Relaxed structures: Al2AsSb

Films of Al2AsSb with (010) faces were cut to different thicknesses. Each has the bulk's composition, and bare surfaces. Indices refer to the conventional cell of the ordered crystal (Cm). The in-plane lattice was held at the bulk's, and all atoms relaxed.

Al2AsSb (Cm), relaxed in PBEsol (VASP):
{"group": "Cm", "cell": {"a": 5.937, "b": 5.291, "c": 5.878, "beta": 118.01}, "sites": [["Al", "2a", 0.0937, 0.5, 0.1456], ["Al", "2a", 0.0958, 0, 0.5506], ["As", "2a", 0.0291, 0.5, 0.5507], ["Sb", "2a", 0.0314, 0, 0.0031]]}

The (010) surface of Al2AsSb (Cm), 5.3 Å film, relaxed in PBEsol (VASP):
8
Lattice="5.8788 -0.0005 0 -2.7892 5.2413 0 0 0 15.6454" pbc="T T F"
Sb -1.202 2.948 5.986
As 3.132 0.326 6.337
Al 0.976 1.541 7.211
Al 2.5 4.356 7.213
Al 3.895 1.735 8.433
Al -0.418 4.162 8.434
As 1.738 2.947 9.309
Sb 0.193 0.328 9.659

The (010) surface of Al2AsSb (Cm), 7.9 Å film, relaxed in PBEsol (VASP):
12
Lattice="5.8788 -0.0005 0 -2.7892 5.2413 0 0 0 18.2908" pbc="T T F"
Sb -1.349 2.621 6.267
As 0.041 5.116 6.476
Al 1.241 1.766 6.794
Al 2.356 4.25 6.8
Sb 0.057 0.23 9.145
Al 4.261 2.557 9.145
As 1.64 2.775 9.145
Al 0.104 4.928 9.145
Al 1.241 1.766 11.497
Al 2.356 4.25 11.491
As 0.041 5.116 11.814
Sb -1.349 2.621 12.024

The (010) surface of Al2AsSb (Cm), 10.6 Å film, relaxed in PBEsol (VASP):
16
Lattice="5.8788 -0.0005 0 -2.7892 5.2413 0 0 0 20.9362" pbc="T T F"
Sb -1.31 2.707 6.157
As 0.125 5.203 6.265
Al 2.24 4.013 7.001
Al 1.092 1.552 7.054
Al 4.089 2.302 8.87
Al 0.133 4.955 8.861
Sb 0.141 0.079 9.29
As 1.514 2.775 9.339
As 2.908 0.154 11.597
Sb -1.254 2.699 11.646
Al 1.528 2.335 12.076
Al 2.695 4.922 12.066
Al 3.635 1.392 13.935
Al -0.302 4.173 13.882
As 1.519 2.582 14.671
Sb 0.085 0.086 14.779

The (010) surface of Al2AsSb (Cm), 13.2 Å film, relaxed in PBEsol (VASP):
20
Lattice="5.8788 -0.0005 0 -2.7892 5.2413 0 0 0 23.5816" pbc="T T F"
Sb 4.498 2.464 6.22
As -0.06 5.057 6.485
Al 2.47 4.607 6.571
Al 1.355 1.934 6.806
Al 4.06 2.28 8.972
Al 0.136 4.804 9.064
Sb -2.722 5.175 9.188
As 1.442 2.578 9.296
Al 1.369 1.931 11.791
Sb 4.447 2.535 11.791
Al 2.54 4.742 11.791
As 0.01 5.057 11.791
As 1.442 2.578 14.286
Sb -2.722 5.175 14.394
Al 0.136 4.804 14.517
Al 4.06 2.28 14.61
Al 1.355 1.934 16.776
Al 2.47 4.607 17.011
As -0.06 5.057 17.097
Sb 4.498 2.464 17.362
